Relaxed structures: BaMg5Au2

In BaMg5Au2, every Au atom was replaced by Ni, Cd or Hg. Each began in the structure of BaMg5Au2, and the atoms and the lattice relaxed within its symmetry.

BaMg5Au2 (Immm), relaxed in PBEsol (VASP):
{"group": "Immm", "cell": {"a": 4.325, "b": 8.246, "c": 10.838}, "sites": [["Au", "4j", 0, 0.5, 0.2487], ["Ba", "2a", 0, 0, 0], ["Mg", "2d", 0, 0.5, 0], ["Mg", "8l", 0, 0.1864, 0.3388]]}

BaMg5Ni2 (Immm), relaxed in PBEsol (VASP):
{"group": "Immm", "cell": {"a": 4.255, "b": 8.06, "c": 10.24}, "sites": [["Ba", "2a", 0, 0, 0], ["Mg", "2d", 0, 0.5, 0], ["Mg", "8l", 0, 0.1832, 0.3323], ["Ni", "4j", 0, 0.5, 0.2473]]}

BaMg5Cd2 (Immm), relaxed in PBEsol (VASP):
{"group": "Immm", "cell": {"a": 4.518, "b": 8.431, "c": 11.128}, "sites": [["Ba", "2a", 0, 0, 0], ["Cd", "4j", 0, 0.5, 0.2543], ["Mg", "2d", 0, 0.5, 0], ["Mg", "8l", 0, 0.1852, 0.3496]]}

BaMg5Hg2 (Immm), relaxed in PBEsol (VASP):
{"group": "Immm", "cell": {"a": 4.499, "b": 8.335, "c": 11.016}, "sites": [["Ba", "2a", 0, 0, 0], ["Hg", "4j", 0, 0.5, 0.2536], ["Mg", "2d", 0, 0.5, 0], ["Mg", "8l", 0, 0.1854, 0.3467]]}

BaMg5Ni2 (Immm), held on the lattice of BaMg5Au2, relaxed in r2SCAN (VASP):
{"group": "Immm", "cell": {"a": 4.372, "b": 8.238, "c": 10.947}, "sites": [["Ba", "2a", 0, 0, 0], ["Mg", "2d", 0, 0.5, 0], ["Mg", "8l", 0, 0.181, 0.326], ["Ni", "4j", 0, 0.5, 0.2368]]}

BaMg5Ni2 (Immm), held on the lattice of BaMg5Au2, relaxed in PBEsol (VASP):
{"group": "Immm", "cell": {"a": 4.324, "b": 8.246, "c": 10.839}, "sites": [["Ba", "2a", 0, 0, 0], ["Mg", "2d", 0, 0.5, 0], ["Mg", "8l", 0, 0.182, 0.3278], ["Ni", "4j", 0, 0.5, 0.24]]}
